Relaxed structures: Te

In pure Te, every Te atom was replaced by S or Se. Each began in the structure of Te, and the atoms and the lattice relaxed within its symmetry.

Se (P3121), relaxed in r2SCAN (VASP) (doubtful):
{"group": "P3_121", "cell": {"a": 4.49, "c": 4.992}, "sites": [["Se", "3a", 0, 0.218, "2/3"]]}
